Relaxed structures from a DFT study of Mg on As's site in As2Te3 (C2/m)

They can include metastable forms and reference structures, such as a clean host or a free molecule. Learned potentials proposed many of the starting structures, and made any amorphous part.

A periodic cell (19 As, 1 Mg and 30 Te atoms, charge -1), relaxed in r2SCAN+rVV10:
50
Lattice="-0.8559 0 9.9521 7.3066 -10.0542 0.0239 7.3066 10.0542 0.0239" pbc="T T T"
Te 5.399 -5.99 0.345
Te 5.331 -2.005 0.327
Te 5.331 2.011 0.329
Te 5.4 5.997 0.344
Te 12.784 0.004 0.361
As 10.131 -4.058 1.369
As 10.13 4.063 1.371
As 2.836 -1.935 1.545
As 10.268 0.001 1.461
As 2.833 1.939 1.541
Te 7.649 0.001 2.746
Te 7.522 3.95 2.747
Te 7.524 -3.945 2.752
Te 7.492 -8.062 2.963
Te 7.491 8.067 2.964
Te 3.896 0.002 3.22
Te 11.1 -2.013 3.345
Te 11.096 2.015 3.347
Te 3.655 -4.029 3.377
Te 3.657 4.032 3.373
As 8.645 -2.003 4.243
As 8.64 2.005 4.241
As 8.464 -5.97 4.255
As 8.459 5.972 4.253
Mg 1.503 0.002 4.627
As 5.263 -6.015 5.744
As 5.139 -2.003 5.657
As 5.136 2.011 5.657
As 5.259 6.025 5.741
As 12.495 0.006 5.756
Te 2.626 -2.014 6.531
Te 2.624 2.019 6.534
Te 10.095 -3.979 6.577
Te 10.097 3.986 6.577
Te 10.054 0.002 6.654
Te 6.191 0.005 7.097
Te 6.288 -8.056 7.212
Te 6.238 -3.933 7.161
Te 6.234 3.943 7.159
Te 6.286 8.065 7.208
As 3.55 -4.04 8.617
As 10.892 -1.994 8.596
As 3.481 0.001 8.585
As 10.891 2.004 8.596
As 3.552 4.045 8.618
Te 8.347 -6.013 9.632
Te 8.38 -1.984 9.627
Te 8.38 1.987 9.628
Te 8.345 6.015 9.632
Te 1.002 -0.001 9.659

A periodic cell (19 As, 1 Mg and 30 Te atoms, charge -1), relaxed in r2SCAN+rVV10:
50
Lattice="-0.8559 0 9.9521 7.3066 -10.0542 0.0239 7.3066 10.0542 0.0239" pbc="T T T"
Te 5.396 -6.077 0.37
Te 5.444 -2.049 0.374
Te 12.664 0 0.443
Te 5.443 2.051 0.374
Te 5.395 6.077 0.371
As 10.178 -4.023 1.438
As 2.908 -1.976 1.413
As 10.142 -0.001 1.396
As 2.906 1.975 1.409
As 10.178 4.02 1.436
Te 7.356 0.001 2.636
Te 7.451 -4.09 2.712
Te 7.453 4.09 2.716
Te 7.532 -8.024 2.862
Te 7.533 8.023 2.861
Te 3.721 -4.075 3.404
Te 10.854 -1.992 3.415
Te 3.736 0 3.41
Te 10.856 1.988 3.414
Te 3.719 4.072 3.401
As 8.357 -2.012 4.141
As 8.359 2.01 4.142
As 8.573 -6.024 4.319
As 1.261 -0.001 4.283
As 8.575 6.022 4.321
As 5.19 -2.059 5.646
As 5.193 2.06 5.649
As 5.283 -6.033 5.774
As 12.643 -0.001 5.82
As 5.286 6.033 5.776
Te 10.127 -3.978 6.634
Te 2.744 -2.048 6.587
Te 10.157 -0.001 6.586
Te 2.745 2.045 6.585
Te 10.127 3.976 6.635
Te 6.198 -0.001 7.078
Te 6.292 -3.996 7.209
Te 6.292 3.993 7.214
Te 6.312 -8.039 7.283
Te 6.313 8.037 7.284
Mg 3.626 0 8.514
As 3.625 -4.045 8.608
As 10.88 -1.997 8.576
As 10.883 1.995 8.576
As 3.624 4.045 8.608
Te 8.393 -6.055 9.636
Te 8.359 -2.02 9.585
Te 8.361 2.016 9.588
Te 8.394 6.052 9.635
Te 1.023 -0.003 9.751

A periodic cell (19 As, 1 Mg and 30 Te atoms, charge +1), relaxed in r2SCAN+rVV10:
50
Lattice="-0.8559 0 9.9521 7.3066 -10.0542 0.0239 7.3066 10.0542 0.0239" pbc="T T T"
Te 5.446 -5.94 0.37
Te 5.448 5.935 0.378
Te 5.362 -1.445 0.503
Te 12.735 -0.001 0.548
Te 5.366 1.437 0.503
As 2.729 -1.875 1.41
As 2.73 1.878 1.404
As 10.256 -4.047 1.479
As 10.197 -0.003 1.484
As 10.255 4.046 1.468
Te 7.373 -7.941 2.749
Te 7.509 -3.971 2.7
Te 7.51 3.967 2.699
Te 7.375 7.937 2.753
Te 7.495 -0.002 2.884
Te 3.695 -3.997 3.306
Te 3.693 3.993 3.308
Te 11.018 -2.059 3.548
Te 3.357 -0.001 3.456
Te 11.02 2.049 3.549
As 8.524 -6.01 4.234
As 0.872 -0.001 4.218
As 8.527 6 4.235
As 8.504 -2.044 4.285
As 8.506 2.039 4.284
As 5.202 -2.1 5.571
As 5.209 2.093 5.581
As 5.412 -6.04 5.757
As 12.723 -0.001 5.822
As 5.429 6.032 5.768
Te 2.686 -2.12 6.424
Te 2.689 2.114 6.424
Te 10.229 -4.017 6.686
Te 10.261 -0.006 6.705
Te 10.218 4.008 6.686
Te 6.056 -0.004 7.051
Te 6.327 -3.944 7.17
Te 6.337 3.936 7.184
Te 6.428 -8.011 7.262
Te 6.436 8.006 7.267
Mg 3.3 -0.003 8.191
As 3.503 -4.142 8.437
As 3.51 4.143 8.451
As 11.018 -1.963 8.695
As 11.018 1.957 8.699
Te 8.361 -5.958 9.611
Te 8.357 5.948 9.607
Te 8.488 -1.957 9.667
Te 0.832 -0.003 9.656
Te 8.485 1.944 9.67

A periodic cell (39 As, 1 Mg and 60 Te atoms, charge -1), relaxed in r2SCAN+rVV10:
100
Lattice="-14.6132 0 -0.0479 -6.4507 10.0542 -9.9761 -6.4507 -10.0542 -9.9761" pbc="T T T"
Te -14.86 0.005 -19.689
As -17.391 0.006 -18.619
Te -20.005 0.002 -17.156
Te -12.677 -2.003 -17.076
Te -12.678 2.012 -17.079
Te -16.473 -2.005 -16.671
Te -23.759 0.003 -16.686
Te -16.473 2.01 -16.673
As -11.596 -4.037 -15.589
As -18.914 -2.007 -15.647
As -11.563 0.006 -15.551
As -18.914 2.014 -15.649
As -11.601 4.046 -15.594
As -22.454 -2.038 -14.528
As -22.45 2.039 -14.527
As -15.161 -4.034 -14.44
As -15.106 -0.004 -14.395
As -15.157 4.025 -14.437
Te -10.297 -6.042 -13.392
Te -17.593 -4.008 -13.394
Te -10.253 -2.015 -13.418
Te -17.567 0 -13.416
Te -10.249 2.019 -13.416
Te -17.591 4.005 -13.393
Te -10.295 6.042 -13.387
Te -21.365 -4.026 -12.968
Te -21.364 0 -13.03
Te -21.363 4.027 -12.967
Te -14.07 -6.029 -12.92
Te -14.054 -2.015 -12.889
Te -14.052 2.008 -12.889
Te -14.068 6.02 -12.915
As -16.685 -6.026 -11.457
As -16.675 -2.009 -11.459
Mg -9.299 0.003 -11.49
As -16.674 2.003 -11.458
As -16.682 6.018 -11.454
As -9.389 -8.04 -11.449
As -9.336 -4.007 -11.409
As -9.339 4.012 -11.407
As -9.389 8.036 -11.448
Te -11.919 -8.03 -10.361
Te -19.221 -6.034 -10.384
Te -11.891 -3.997 -10.364
Te -19.226 -2.009 -10.402
Te -19.225 2.006 -10.403
Te -11.891 3.997 -10.362
Te -19.219 6.03 -10.382
Te -11.918 8.029 -10.359
Te -11.938 0.001 -10.296
Te -15.712 -8.038 -9.723
Te -8.4 -6.051 -9.717
Te -15.714 -4.013 -9.716
Te -8.383 -2.056 -9.691
Te -15.723 0.001 -9.693
Te -8.382 2.061 -9.685
Te -15.71 4.015 -9.717
Te -8.4 6.055 -9.715
Te -15.712 8.041 -9.723
As -18.263 -3.995 -8.651
As -10.921 -1.97 -8.655
As -18.253 0.001 -8.655
As -10.922 1.973 -8.655
As -18.262 3.999 -8.651
As -18.255 -8.031 -8.638
As -10.932 -6.013 -8.616
As -10.93 6.023 -8.61
As -18.255 8.037 -8.636
Te -13.541 -6.024 -7.174
Te -6.251 -4.028 -7.153
Te -13.541 6.028 -7.173
Te -13.549 -2.018 -7.143
Te -6.282 0.003 -7.149
Te -13.548 2.02 -7.142
Te -6.247 4.031 -7.146
Te -17.326 -6.011 -6.706
Te -17.353 -2.004 -6.717
Te -10.001 -0.001 -6.673
Te -17.347 2.004 -6.715
Te -17.321 6.013 -6.706
Te -10.014 -4.033 -6.645
Te -10.015 4.032 -6.641
As -12.454 0 -5.66
As -12.461 -4.016 -5.639
As -5.189 -2.006 -5.644
As -5.179 2.011 -5.636
As -12.461 4.02 -5.635
As -16.011 -4.015 -4.47
As -8.706 -2.02 -4.45
As -16.015 -0.003 -4.47
As -8.706 2.006 -4.451
As -16.013 4.013 -4.474
Te -11.146 -2.017 -3.424
Te -3.852 -0.003 -3.421
Te -11.147 2.013 -3.424
Te -14.93 -2.004 -2.955
Te -14.933 2 -2.956
Te -7.62 -0.006 -2.931
As -10.227 -0.004 -1.474
Te -12.765 -0.003 -0.393

A periodic cell (39 As, 1 Mg and 60 Te atoms, charge +1), relaxed in r2SCAN+rVV10:
100
Lattice="-14.6132 0 -0.0479 -6.4507 10.0542 -9.9761 -6.4507 -10.0542 -9.9761" pbc="T T T"
Te -14.843 0.004 -19.639
As -17.43 0.008 -18.602
Te -12.724 -2.034 -17.184
Te -20 0.005 -17.2
Te -12.727 2.041 -17.189
Te -23.811 0.001 -16.787
Te -16.493 -2.022 -16.697
Te -16.49 2.033 -16.702
As -11.677 -4.05 -15.722
As -18.934 -2.017 -15.669
As -11.61 0.005 -15.65
As -18.929 2.027 -15.671
As -11.679 4.056 -15.728
As -22.494 -2.059 -14.623
As -22.485 2.054 -14.615
As -15.182 -4.045 -14.511
As -15.15 0.002 -14.474
As -15.17 4.044 -14.497
Te -10.358 -2.073 -13.597
Te -10.348 2.075 -13.594
Te -17.617 -4.013 -13.464
Te -17.604 0.005 -13.47
Te -17.612 4.015 -13.46
Te -10.241 -6.011 -13.33
Te -10.228 6.005 -13.33
Te -21.485 -0.004 -13.113
Te -14.092 -6.036 -12.967
Te -21.363 -3.973 -13.04
Te -14.087 -2.015 -12.971
Te -14.083 2.018 -12.967
Te -21.353 3.971 -13.032
Te -14.085 6.034 -12.953
Mg -9.601 -0.001 -11.834
As -9.471 -4.138 -11.576
As -9.48 4.133 -11.569
As -16.695 -6.018 -11.509
As -16.689 -2.008 -11.53
As -16.689 2.009 -11.524
As -16.695 6.016 -11.504
As -9.341 -8.081 -11.389
As -9.336 8.074 -11.377
Te -11.899 -8.028 -10.371
Te -19.236 -5.974 -10.427
Te -11.946 -4.011 -10.427
Te -19.236 -1.971 -10.435
Te -12.103 0 -10.364
Te -19.235 1.965 -10.434
Te -11.949 4.016 -10.424
Te -19.234 5.97 -10.427
Te -11.897 8.029 -10.368
Te -15.736 -8.028 -9.777
Te -15.72 -4.007 -9.788
Te -15.756 0.002 -9.752
Te -15.72 4.015 -9.785
Te -15.734 8.034 -9.775
Te -8.407 -5.949 -9.727
Te -8.407 5.956 -9.719
Te -8.412 -1.439 -9.593
Te -8.411 1.433 -9.595
As -18.281 -8.03 -8.699
As -18.259 -3.995 -8.707
As -11.055 -1.881 -8.667
As -18.254 -0.005 -8.719
As -11.054 1.875 -8.667
As -18.262 3.992 -8.706
As -18.28 8.033 -8.699
As -10.942 -5.984 -8.624
As -10.942 5.998 -8.621
Te -13.546 -6.009 -7.212
Te -6.28 -3.94 -7.243
Te -13.612 -2.046 -7.187
Te -13.61 2.047 -7.19
Te -6.278 3.938 -7.241
Te -13.546 6.015 -7.211
Te -6.281 -0.001 -7.052
Te -17.376 -5.994 -6.785
Te -17.374 5.993 -6.782
Te -10.016 -3.982 -6.708
Te -17.326 -2.011 -6.653
Te -10.234 0.002 -6.652
Te -17.321 2.007 -6.652
Te -10.013 3.987 -6.7
As -12.456 -4.019 -5.669
As -5.187 -2.014 -5.663
As -5.185 2.01 -5.662
As -12.457 4.022 -5.671
As -12.653 0.001 -5.628
As -15.946 -4.008 -4.499
As -8.716 -2.012 -4.454
As -15.99 -0.008 -4.473
As -8.726 2.01 -4.46
As -15.957 3.994 -4.507
Te -11.176 -2.015 -3.46
Te -11.183 2.012 -3.455
Te -3.803 -0.004 -3.347
Te -14.884 -2.029 -2.967
Te -14.888 2.02 -2.972
Te -7.645 0 -2.933
As -10.251 -0.001 -1.511
Te -12.805 -0.002 -0.444

A periodic cell (19 As, 1 Mg and 30 Te atoms, charge +1), relaxed in HSE06:
50
Lattice="-0.8559 0 9.9521 7.3066 -10.0542 0.0239 7.3066 10.0542 0.0239" pbc="T T T"
Te 5.429 -5.951 0.352
Te 5.431 5.947 0.361
Te 5.342 -1.413 0.514
Te 12.731 -0.002 0.519
Te 5.344 1.41 0.514
As 2.74 -1.857 1.417
As 2.738 1.861 1.41
As 10.27 -4.053 1.488
As 10.214 -0.001 1.48
As 10.269 4.053 1.476
Te 7.548 -3.983 2.713
Te 7.548 3.978 2.712
Te 7.405 -7.963 2.755
Te 7.407 7.959 2.757
Te 7.532 -0.003 2.889
Te 3.696 -4.003 3.312
Te 3.692 3.996 3.312
Te 3.354 -0.002 3.436
Te 11.016 -2.067 3.531
Te 11.017 2.055 3.534
As 8.543 -6.018 4.221
As 0.9 -0.002 4.223
As 8.546 6.008 4.22
As 8.533 -2.051 4.278
As 8.534 2.046 4.278
As 5.181 -2.099 5.577
As 5.189 2.094 5.588
As 5.386 -6.055 5.748
As 12.712 -0.002 5.849
As 5.4 6.047 5.76
Te 2.68 -2.134 6.411
Te 2.685 2.126 6.41
Te 10.217 -4.011 6.691
Te 10.27 -0.007 6.718
Te 10.208 4 6.688
Te 6.308 -3.969 7.131
Te 6.006 -0.005 7.056
Te 6.319 3.962 7.146
Te 6.413 -8.011 7.252
Te 6.419 8.008 7.257
Mg 3.265 -0.003 8.173
As 3.474 -4.172 8.432
As 3.481 4.172 8.447
As 11.008 -1.956 8.708
As 11.01 1.952 8.711
Te 8.375 -5.955 9.626
Te 8.372 5.947 9.622
Te 8.517 -1.954 9.694
Te 0.826 -0.003 9.702
Te 8.516 1.946 9.695

A periodic cell (19 As, 1 Mg and 30 Te atoms, charge -1), relaxed in HSE06:
50
Lattice="-0.8559 0 9.9521 7.3066 -10.0542 0.0239 7.3066 10.0542 0.0239" pbc="T T T"
Te 5.38 -6.066 0.346
Te 5.378 6.064 0.346
Te 5.421 -2.06 0.361
Te 12.653 0.001 0.431
Te 5.421 2.062 0.363
As 10.192 -4.017 1.435
As 2.921 -1.979 1.409
As 10.157 -0.001 1.386
As 2.92 1.977 1.405
As 10.193 4.016 1.433
Te 7.375 0.001 2.62
Te 7.469 -4.088 2.715
Te 7.469 4.086 2.716
Te 7.574 -8.04 2.872
Te 7.575 8.037 2.873
Te 3.72 -4.096 3.398
Te 10.851 -1.988 3.396
Te 3.731 -0.001 3.397
Te 10.853 1.984 3.394
Te 3.717 4.095 3.394
As 8.364 -2.005 4.115
As 8.366 2.003 4.116
As 8.582 -6.023 4.297
As 1.286 -0.001 4.285
As 8.584 6.019 4.298
As 5.169 -2.063 5.654
As 5.172 2.064 5.658
As 5.273 -6.039 5.8
As 12.646 -0.001 5.845
As 5.276 6.039 5.801
Te 10.129 -3.982 6.648
Te 2.744 -2.054 6.586
Te 10.178 -0.002 6.603
Te 2.743 2.053 6.584
Te 10.127 3.981 6.648
Te 6.134 -0.001 7.065
Te 6.267 -3.992 7.195
Te 6.266 3.993 7.2
Te 6.3 -8.04 7.292
Te 6.299 8.037 7.292
Mg 3.595 0.001 8.514
As 3.611 -4.042 8.611
As 10.871 -2 8.583
As 10.874 1.998 8.58
As 3.611 4.04 8.612
Te 8.379 -2.02 9.611
Te 8.382 2.016 9.612
Te 8.415 -6.063 9.665
Te 8.414 6.06 9.662
Te 1.034 -0.003 9.773

A periodic cell (19 As, 1 Mg and 30 Te atoms, net moment 1 μB), relaxed in HSE06:
50
Lattice="-0.8559 0 9.9521 7.3066 -10.0542 0.0239 7.3066 10.0542 0.0239" pbc="T T T"
Te 5.374 -6.072 0.35
Te 5.373 6.079 0.348
Te 5.414 -2.06 0.367
Te 12.642 -0.001 0.447
Te 5.415 2.066 0.368
As 10.187 -4.019 1.438
As 2.9 -1.984 1.418
As 10.13 -0.002 1.367
As 2.898 1.978 1.415
As 10.186 4.015 1.43
Te 7.34 -0.004 2.591
Te 7.465 -4.078 2.696
Te 7.461 4.071 2.695
Te 7.552 -8.026 2.868
Te 7.553 8.017 2.866
Te 3.698 -4.098 3.384
Te 10.82 -1.974 3.402
Te 3.706 -0.008 3.393
Te 10.817 1.968 3.397
Te 3.699 4.088 3.384
As 8.325 -1.992 4.109
As 8.322 1.986 4.108
As 8.569 -6.012 4.301
As 1.251 -0.004 4.28
As 8.567 6.003 4.3
As 5.195 -2.064 5.664
As 5.197 2.064 5.667
As 5.298 -6.036 5.811
As 5.29 6.038 5.802
As 12.694 0.002 5.853
Te 2.758 -2.055 6.585
Te 10.209 0.006 6.579
Te 2.757 2.051 6.585
Te 10.147 -3.967 6.655
Te 10.155 3.968 6.656
Te 6.149 -0.001 7.089
Te 6.266 -3.994 7.229
Te 6.263 4.001 7.223
Te 6.32 -8.035 7.316
Te 6.316 8.034 7.31
Mg 3.598 0.001 8.516
As 3.609 -4.036 8.608
As 10.882 -1.996 8.587
As 10.892 1.995 8.594
As 3.611 4.041 8.614
Te 8.382 -2.029 9.594
Te 8.384 2.018 9.59
Te 8.41 -6.059 9.666
Te 8.407 6.049 9.658
Te 1.021 -0.006 9.776

A periodic cell (19 As, 1 Mg and 30 Te atoms, charge +1), relaxed in DD-RSH-CAM:
50
Lattice="-0.8559 0 9.9521 7.3066 -10.0542 0.0239 7.3066 10.0542 0.0239" pbc="T T T"
Te 5.444 -5.944 0.355
Te 5.447 5.939 0.363
Te 5.358 -1.425 0.519
Te 12.751 -0.002 0.526
Te 5.361 1.421 0.52
As 2.73 -1.872 1.424
As 2.729 1.875 1.418
As 10.258 -4.045 1.483
As 10.214 -0.002 1.487
As 10.256 4.045 1.472
Te 7.544 -3.984 2.71
Te 7.544 3.978 2.71
Te 7.399 -7.958 2.752
Te 7.401 7.953 2.753
Te 7.525 -0.003 2.881
Te 3.714 -3.998 3.311
Te 3.709 3.99 3.311
Te 3.361 -0.002 3.445
Te 11.025 -2.065 3.549
Te 11.026 2.055 3.552
As 8.549 -6.023 4.24
As 0.894 -0.002 4.231
As 8.552 6.013 4.239
As 8.524 -2.05 4.291
As 8.526 2.045 4.291
As 5.174 -2.102 5.558
As 5.183 2.097 5.57
As 5.389 -6.061 5.732
As 5.405 6.052 5.745
As 12.718 -0.001 5.838
Te 2.656 -2.132 6.407
Te 2.66 2.125 6.406
Te 10.211 -4.007 6.686
Te 10.261 -0.007 6.713
Te 10.202 3.996 6.683
Te 5.999 -0.005 7.046
Te 6.299 -3.964 7.137
Te 6.311 3.958 7.154
Te 6.42 -8.012 7.259
Te 6.427 8.009 7.264
Mg 3.274 -0.003 8.178
As 3.489 -4.154 8.432
As 3.496 4.154 8.446
As 11.025 -1.965 8.701
As 11.027 1.96 8.704
Te 8.357 -5.952 9.621
Te 8.353 5.945 9.616
Te 8.509 -1.955 9.688
Te 0.826 -0.004 9.687
Te 8.508 1.947 9.69

A periodic cell (19 As, 1 Mg and 30 Te atoms, net moment 1 μB), relaxed in DD-RSH-CAM:
50
Lattice="-0.8559 0 9.9521 7.3066 -10.0542 0.0239 7.3066 10.0542 0.0239" pbc="T T T"
Te 5.417 -2.052 0.332
Te 5.422 2.058 0.336
Te 5.399 -6.074 0.356
Te 5.395 6.077 0.355
Te 12.66 -0.001 0.497
As 10.166 -3.984 1.438
As 2.885 -2.011 1.421
As 10.107 -0.002 1.376
As 2.891 2.004 1.425
As 10.17 3.978 1.432
Te 7.314 -0.003 2.52
Te 7.471 -4.087 2.69
Te 7.469 4.079 2.688
Te 7.592 -8.019 2.932
Te 7.592 8.009 2.929
Te 3.753 -4.11 3.375
Te 10.791 -1.951 3.443
Te 3.777 -0.008 3.379
Te 10.793 1.948 3.438
Te 3.754 4.102 3.375
As 8.267 -1.98 4.095
As 8.268 1.975 4.094
As 1.336 -0.005 4.348
As 8.63 -6.008 4.357
As 8.628 5.997 4.354
As 5.099 -2.057 5.586
As 5.097 2.06 5.585
As 5.323 -6.047 5.805
As 5.315 6.05 5.801
As 12.782 0 5.884
Te 10.155 -3.936 6.644
Te 2.661 -2.081 6.565
Te 10.27 0.006 6.555
Te 2.655 2.076 6.56
Te 10.163 3.935 6.643
Te 6.038 0.001 7.046
Te 6.236 -3.965 7.193
Te 6.233 3.969 7.187
Te 6.365 -8.024 7.369
Te 6.361 8.021 7.365
Mg 3.533 0.003 8.502
As 3.617 -4.073 8.588
As 10.926 -1.971 8.609
As 10.936 1.969 8.614
As 3.617 4.08 8.594
Te 8.383 -2.016 9.569
Te 8.388 2.007 9.566
Te 8.394 -6.028 9.675
Te 8.392 6.018 9.664
Te 0.98 -0.003 9.795

A periodic cell (20 As and 30 Te atoms), relaxed in DD-RSH-CAM:
50
Lattice="-0.8559 0 9.9521 7.3066 -10.0542 0.0239 7.3066 10.0542 0.0239" pbc="T T T"
Te 5.42 -2.022 0.293
Te 5.419 2.023 0.296
Te 5.394 -6.062 0.363
Te 12.693 0.001 0.445
Te 5.392 6.064 0.367
As 10.172 -3.963 1.434
As 2.917 -2.033 1.403
As 10.158 0 1.409
As 2.917 2.034 1.405
As 10.174 3.963 1.428
Te 7.403 0.002 2.599
Te 7.496 -4.077 2.731
Te 7.497 4.077 2.73
Te 7.622 -8.067 2.881
Te 7.624 8.064 2.88
Te 3.767 -4.09 3.393
Te 10.853 -1.974 3.426
Te 3.839 0 3.408
Te 10.856 1.973 3.423
Te 3.763 4.09 3.393
As 8.356 -1.99 4.16
As 8.36 1.992 4.16
As 8.615 -6.028 4.294
As 8.618 6.025 4.293
As 1.409 -0.002 4.36
As 5.09 -2.019 5.638
As 5.092 2.025 5.642
As 5.259 -6.045 5.756
As 5.263 6.048 5.762
As 12.7 -0.002 5.871
Te 10.105 -3.962 6.634
Te 2.656 -2.043 6.615
Te 10.198 -0.001 6.594
Te 2.656 2.046 6.615
Te 10.102 3.962 6.632
Te 6.152 0.001 7.09
Te 6.215 -3.997 7.167
Te 6.216 3.998 7.173
Te 6.305 -8.016 7.323
Te 6.307 8.016 7.329
As 3.602 0.002 8.549
As 3.596 -4.083 8.57
As 10.915 -1.977 8.591
As 10.917 1.977 8.587
As 3.595 4.086 8.574
Te 8.377 -2.011 9.605
Te 8.379 2.008 9.604
Te 8.388 -6.026 9.678
Te 1.099 0 9.7
Te 8.389 6.025 9.675

A periodic cell (19 As, 1 Mg and 30 Te atoms, charge -1), relaxed in HSE06:
50
Lattice="-0.8559 0 9.9521 7.3066 -10.0542 0.0239 7.3066 10.0542 0.0239" pbc="T T T"
Te 5.418 -2.051 0.312
Te 5.418 2.052 0.316
Te 5.384 -6.082 0.359
Te 5.383 6.082 0.363
Te 12.666 0 0.466
As 10.176 -3.963 1.439
As 2.924 -2.009 1.399
As 10.16 0 1.384
As 2.925 2.009 1.401
As 10.179 3.961 1.434
Te 7.365 0.001 2.57
Te 7.487 -4.087 2.711
Te 7.49 4.085 2.713
Te 7.628 -8.034 2.943
Te 7.63 8.03 2.943
Te 3.761 -4.124 3.414
Te 10.819 -1.965 3.409
Te 3.826 -0.001 3.4
Te 10.823 1.962 3.405
Te 3.757 4.123 3.412
As 8.322 -1.989 4.106
As 8.327 1.988 4.107
As 8.635 -6.018 4.35
As 1.403 -0.003 4.362
As 8.638 6.013 4.351
As 5.052 -2.054 5.56
As 5.054 2.057 5.563
As 5.259 -6.048 5.774
As 5.265 6.05 5.781
As 12.733 -0.003 5.882
Te 2.648 -2.079 6.56
Te 10.248 -0.002 6.594
Te 2.648 2.078 6.559
Te 10.127 -3.942 6.659
Te 10.124 3.94 6.659
Te 6.018 0.001 7.012
Te 6.218 -3.981 7.127
Te 6.218 3.979 7.132
Te 6.316 -8.017 7.332
Te 6.321 8.016 7.338
Mg 3.537 0.001 8.48
As 3.634 -4.084 8.637
As 10.902 -1.984 8.588
As 10.903 1.981 8.584
As 3.632 4.085 8.641
Te 8.395 -2.013 9.589
Te 8.395 2.01 9.589
Te 8.42 -6.047 9.683
Te 8.423 6.044 9.68
Te 1.021 -0.002 9.824

A periodic cell (19 As, 1 Mg and 30 Te atoms, charge -1), relaxed in DD-RSH-CAM:
50
Lattice="-0.8559 0 9.9521 7.3066 -10.0542 0.0239 7.3066 10.0542 0.0239" pbc="T T T"
Te 5.442 -2.054 0.331
Te 5.442 2.055 0.334
Te 5.398 -6.077 0.36
Te 5.396 6.077 0.363
Te 12.675 0 0.465
As 10.169 -3.973 1.435
As 2.921 -2.007 1.414
As 10.143 -0.001 1.391
As 2.922 2.006 1.414
As 10.171 3.971 1.431
Te 7.357 0.001 2.575
Te 7.474 -4.097 2.709
Te 7.476 4.095 2.71
Te 7.625 -8.041 2.936
Te 7.626 8.036 2.936
Te 3.771 -4.114 3.41
Te 10.83 -1.972 3.421
Te 3.83 -0.001 3.399
Te 10.835 1.969 3.418
Te 3.767 4.112 3.407
As 8.32 -1.999 4.115
As 8.324 1.998 4.115
As 8.632 -6.024 4.357
As 1.394 -0.002 4.367
As 8.635 6.018 4.357
As 5.06 -2.051 5.559
As 5.063 2.054 5.563
As 5.263 -6.038 5.771
As 5.268 6.039 5.776
As 12.728 -0.002 5.872
Te 10.116 -3.957 6.649
Te 2.641 -2.072 6.565
Te 10.23 -0.002 6.581
Te 2.64 2.072 6.564
Te 10.113 3.955 6.649
Te 6.034 0 7.012
Te 6.227 -3.967 7.134
Te 6.227 3.966 7.14
Te 6.323 -8.014 7.329
Te 6.326 8.012 7.333
Mg 3.55 0.001 8.498
As 3.635 -4.074 8.618
As 10.911 -1.983 8.586
As 10.912 1.98 8.582
As 3.633 4.076 8.621
Te 8.378 -2.012 9.588
Te 8.379 2.008 9.588
Te 8.405 -6.052 9.673
Te 8.406 6.048 9.67
Te 1.016 -0.002 9.805
